Relaxed structures: SrPt2As2

Biaxial strain was applied to SrPt2As2 in the (100) plane. Positive strain is tensile. Indices refer to the conventional cell of the ordered crystal (P4/nmm). The atoms and the rest of the lattice relaxed, so that the only stress is the imposed one.

SrPt2As2 (P4/nmm), -0.8% biaxial strain in the (100) plane, relaxed in PBEsol (VASP):
{"group": "Pmmn", "origin": 2, "cell": {"a": 4.397, "b": 4.477, "c": 9.892}, "sites": [["As", "2a", 0.25, 0.25, 0.4972], ["As", "2b", 0.25, 0.75, 0.1299], ["Pt", "2a", 0.25, 0.25, 0.0004], ["Pt", "2b", 0.25, 0.75, 0.3788], ["Sr", "2b", 0.25, 0.75, 0.7493]]}

SrPt2As2 (P4/nmm), -1.6% biaxial strain in the (100) plane, relaxed in PBEsol (VASP):
{"group": "Pmmn", "origin": 2, "cell": {"a": 4.362, "b": 4.528, "c": 9.812}, "sites": [["As", "2a", 0.25, 0.25, 0.4936], ["As", "2b", 0.25, 0.75, 0.1295], ["Pt", "2a", 0.25, 0.25, 0.0009], ["Pt", "2b", 0.25, 0.75, 0.3799], ["Sr", "2b", 0.25, 0.75, 0.7489]]}

SrPt2As2 (P4/nmm), -2.4% biaxial strain in the (100) plane, relaxed in PBEsol (VASP):
{"group": "Pmmn", "origin": 2, "cell": {"a": 4.326, "b": 4.572, "c": 9.732}, "sites": [["As", "2a", 0.25, 0.25, 0.4908], ["As", "2b", 0.25, 0.75, 0.1293], ["Pt", "2a", 0.25, 0.25, 0.0013], ["Pt", "2b", 0.25, 0.75, 0.3808], ["Sr", "2b", 0.25, 0.75, 0.7487]]}

SrPt2As2 (P4/nmm), -2.4% biaxial strain in the (100) plane, other dimensions held, relaxed in PBEsol (VASP):
{"group": "Pmmn", "origin": 2, "cell": {"a": 4.326, "b": 4.432, "c": 9.732}, "sites": [["As", "2a", 0.25, 0.25, 0.4959], ["As", "2b", 0.25, 0.75, 0.1305], ["Pt", "2a", 0.25, 0.25, 0.0011], ["Pt", "2b", 0.25, 0.75, 0.3785], ["Sr", "2b", 0.25, 0.75, 0.7484]]}
